Relaxed structures: Zr5C2N3

Films of Zr5C2N3 with (110) faces were cut to different thicknesses. Each has the bulk's composition, and bare surfaces. Indices refer to the conventional cell of the ordered crystal (I4/mmm). On the cubic axes of the simpler crystal in which C and N aren't told apart, (110) is of the type {100}. The in-plane lattice was held at the bulk's, and all atoms relaxed.

The (110) surface of Zr5C2N3 (I4/mmm), 4.6 Å film, relaxed in r2SCAN:
20
Lattice="4.6368 0 0 -2.3184 11.6035 0 0 0 15.2997" pbc="T T F"
N 2.318 0 6.519
N 0 2.283 6.507
C 2.318 4.613 6.493
C 0 6.99 6.493
N 2.318 9.321 6.507
Zr 0 0 6.594
Zr 2.318 2.335 6.592
Zr 0 4.636 6.551
Zr 2.318 6.967 6.551
Zr 0 9.269 6.592
Zr 2.318 0 8.705
Zr 0 2.335 8.708
Zr 2.318 4.636 8.749
Zr 0 6.967 8.749
Zr 2.318 9.269 8.708
N 0 0 8.781
N 2.318 2.283 8.792
C 0 4.613 8.807
C 2.318 6.99 8.807
N 0 9.321 8.792

The (110) surface of Zr5C2N3 (I4/mmm), 4.6 Å film, relaxed in PBEsol:
20
Lattice="4.5996 0 0 -2.2998 11.5135 0 0 0 15.2997" pbc="T T F"
N 2.3 0 6.507
N 0 2.27 6.5
C 2.3 4.583 6.499
C 0 6.931 6.499
N 2.3 9.243 6.5
Zr 0 0 6.607
Zr 2.3 2.31 6.604
Zr 0 4.595 6.559
Zr 2.3 6.918 6.559
Zr 0 9.204 6.604
Zr 2.3 0 8.693
Zr 0 2.31 8.695
Zr 2.3 4.595 8.741
Zr 0 6.918 8.741
Zr 2.3 9.204 8.695
N 0 0 8.793
N 2.3 2.27 8.8
C 0 4.583 8.801
C 2.3 6.931 8.801
N 0 9.243 8.8

The (110) surface of Zr5C2N3 (I4/mmm), 4.6 Å film, relaxed in r2SCAN+rVV10:
20
Lattice="4.6282 0 0 -2.3141 11.5815 0 0 0 15.2997" pbc="T T F"
N 2.314 0 6.533
N 0 2.277 6.514
Zr 0 4.627 6.549
C 2.314 4.604 6.493
C 0 6.977 6.493
Zr 2.314 6.955 6.549
N 2.314 9.305 6.514
Zr 0 0 6.586
Zr 2.314 2.331 6.587
Zr 0 9.25 6.587
Zr 2.314 0 8.713
Zr 0 2.331 8.713
Zr 2.314 9.25 8.713
N 0 0 8.766
N 2.314 2.277 8.786
C 0 4.604 8.807
Zr 2.314 4.627 8.751
Zr 0 6.955 8.751
C 2.314 6.977 8.807
N 0 9.305 8.786

The (110) surface of Zr5C2N3 (I4/mmm), 6.9 Å film, relaxed in r2SCAN:
30
Lattice="4.6368 0 0 -2.3184 11.6035 0 0 0 17.5995" pbc="T T F"
C 2.318 4.601 6.419
C 0 7.002 6.419
N 2.318 0 6.479
N 0 2.255 6.488
Zr 0 4.639 6.546
Zr 2.318 6.965 6.546
N 2.318 9.348 6.488
Zr 0 0 6.64
Zr 2.318 2.348 6.613
Zr 0 9.255 6.613
N 0 0 8.8
Zr 2.318 0 8.8
N 2.318 2.313 8.8
Zr 0 2.356 8.8
C 0 4.629 8.8
Zr 2.318 4.66 8.8
Zr 0 6.944 8.8
C 2.318 6.975 8.8
Zr 2.318 9.247 8.8
N 0 9.29 8.8
Zr 0 0 10.96
Zr 2.318 2.348 10.986
Zr 0 9.255 10.986
N 2.318 0 11.121
N 0 2.255 11.112
Zr 0 4.639 11.054
Zr 2.318 6.965 11.054
N 2.318 9.348 11.112
C 2.318 4.601 11.18
C 0 7.002 11.18

The (110) surface of Zr5C2N3 (I4/mmm), 6.9 Å film, relaxed in PBEsol:
30
Lattice="4.5996 0 0 -2.2998 11.5135 0 0 0 17.5995" pbc="T T F"
C 2.3 4.574 6.443
C 0 6.94 6.443
N 2.3 0 6.487
N 0 2.249 6.494
N 2.3 9.264 6.494
Zr 2.3 2.319 6.632
Zr 0 4.595 6.565
Zr 2.3 6.919 6.565
Zr 0 9.195 6.632
Zr 0 0 6.654
N 0 0 8.8
Zr 2.3 0 8.8
Zr 0 2.328 8.8
N 2.3 2.298 8.8
C 0 4.594 8.8
Zr 2.3 4.62 8.8
Zr 0 6.894 8.8
C 2.3 6.92 8.8
N 0 9.215 8.8
Zr 2.3 9.186 8.8
Zr 0 0 10.946
Zr 2.3 2.319 10.967
Zr 0 4.595 11.034
Zr 2.3 6.919 11.034
Zr 0 9.195 10.967
N 2.3 0 11.112
N 0 2.249 11.105
N 2.3 9.264 11.105
C 2.3 4.574 11.157
C 0 6.94 11.157

The (110) surface of Zr5C2N3 (I4/mmm), 6.9 Å film, relaxed in r2SCAN+rVV10:
30
Lattice="4.6282 0 0 -2.3141 11.5815 0 0 0 17.5995" pbc="T T F"
C 2.314 4.594 6.422
C 0 6.988 6.422
N 2.314 0 6.48
N 0 2.252 6.489
Zr 0 4.629 6.547
Zr 2.314 6.953 6.547
N 2.314 9.33 6.489
Zr 0 0 6.641
Zr 2.314 2.342 6.615
Zr 0 9.24 6.615
N 0 0 8.8
Zr 2.314 0 8.8
Zr 0 2.349 8.8
N 2.314 2.309 8.8
C 0 4.62 8.8
Zr 2.314 4.65 8.8
Zr 0 6.931 8.8
C 2.314 6.962 8.8
Zr 2.314 9.232 8.8
N 0 9.272 8.8
Zr 0 0 10.959
Zr 2.314 2.342 10.985
Zr 0 9.24 10.985
N 2.314 0 11.12
N 0 2.252 11.111
Zr 0 4.629 11.052
Zr 2.314 6.953 11.052
N 2.314 9.33 11.111
C 2.314 4.594 11.178
C 0 6.988 11.178

The (110) surface of Zr5C2N3 (I4/mmm), 9.2 Å film, relaxed in r2SCAN:
40
Lattice="4.6368 0 0 -2.3184 11.6035 0 0 0 19.8992" pbc="T T F"
C 2.318 4.593 6.406
C 0 7.01 6.406
N 2.318 0 6.521
N 0 2.258 6.528
Zr 0 4.633 6.528
Zr 2.318 6.97 6.528
N 2.318 9.345 6.528
Zr 0 0 6.63
Zr 2.318 2.347 6.599
Zr 0 9.257 6.599
N 0 0 8.692
N 2.318 2.311 8.705
C 0 4.619 8.724
C 2.318 6.985 8.724
N 0 9.293 8.705
Zr 2.318 4.664 8.811
Zr 0 6.939 8.811
Zr 2.318 0 8.884
Zr 0 2.342 8.852
Zr 2.318 9.261 8.852
Zr 0 0 11.015
Zr 2.318 2.342 11.048
Zr 0 9.261 11.048
Zr 0 4.664 11.088
Zr 2.318 6.939 11.088
N 2.318 0 11.207
N 0 2.311 11.194
C 2.318 4.619 11.175
C 0 6.985 11.175
N 2.318 9.293 11.194
Zr 2.318 0 13.269
Zr 0 2.347 13.301
Zr 2.318 9.257 13.301
N 0 0 13.378
N 2.318 2.258 13.371
Zr 2.318 4.633 13.371
Zr 0 6.97 13.371
N 0 9.345 13.371
C 0 4.593 13.493
C 2.318 7.01 13.493

The (110) surface of Zr5C2N3 (I4/mmm), 9.2 Å film, relaxed in PBEsol:
40
Lattice="4.5996 0 0 -2.2998 11.5135 0 0 0 19.8992" pbc="T T F"
C 2.3 4.566 6.437
C 0 6.948 6.437
N 2.3 0 6.538
N 0 2.252 6.546
N 2.3 9.262 6.546
Zr 2.3 2.318 6.629
Zr 0 4.591 6.554
Zr 2.3 6.922 6.554
Zr 0 9.195 6.629
Zr 0 0 6.658
N 0 0 8.721
N 2.3 2.295 8.731
C 0 4.586 8.741
C 2.3 6.927 8.741
N 0 9.219 8.731
Zr 2.3 4.624 8.816
Zr 0 6.89 8.816
Zr 2.3 0 8.881
Zr 0 2.322 8.857
Zr 2.3 9.191 8.857
Zr 0 0 11.018
Zr 2.3 2.322 11.042
Zr 0 9.191 11.042
Zr 0 4.624 11.083
Zr 2.3 6.89 11.083
N 2.3 0 11.178
N 0 2.295 11.168
C 2.3 4.586 11.158
C 0 6.927 11.158
N 2.3 9.219 11.168
Zr 2.3 0 13.241
Zr 0 2.318 13.271
Zr 2.3 4.591 13.345
Zr 0 6.922 13.345
Zr 2.3 9.195 13.271
N 0 0 13.362
N 2.3 2.252 13.353
N 0 9.262 13.353
C 0 4.566 13.463
C 2.3 6.948 13.463

The (110) surface of Zr5C2N3 (I4/mmm), 9.2 Å film, relaxed in r2SCAN+rVV10:
40
Lattice="4.6282 0 0 -2.3141 11.5815 0 0 0 19.8992" pbc="T T F"
C 2.314 4.585 6.41
C 0 6.996 6.41
N 2.314 0 6.523
N 0 2.255 6.531
Zr 0 4.623 6.531
Zr 2.314 6.958 6.531
N 2.314 9.327 6.531
Zr 0 0 6.632
Zr 2.314 2.34 6.602
Zr 0 9.241 6.602
N 0 0 8.694
N 2.314 2.306 8.708
C 0 4.61 8.727
C 2.314 6.972 8.727
N 0 9.276 8.708
Zr 2.314 4.654 8.813
Zr 0 6.927 8.813
Zr 2.314 0 8.886
Zr 0 2.336 8.854
Zr 2.314 9.245 8.854
Zr 0 0 11.013
Zr 2.314 2.336 11.045
Zr 0 9.245 11.045
Zr 0 4.654 11.086
Zr 2.314 6.927 11.086
N 2.314 0 11.205
N 0 2.306 11.191
C 2.314 4.61 11.173
C 0 6.972 11.173
N 2.314 9.276 11.191
Zr 2.314 0 13.267
Zr 0 2.34 13.298
Zr 2.314 9.241 13.298
N 0 0 13.376
N 2.314 2.255 13.368
Zr 2.314 4.623 13.369
Zr 0 6.958 13.369
N 0 9.327 13.368
C 0 4.585 13.489
C 2.314 6.996 13.489
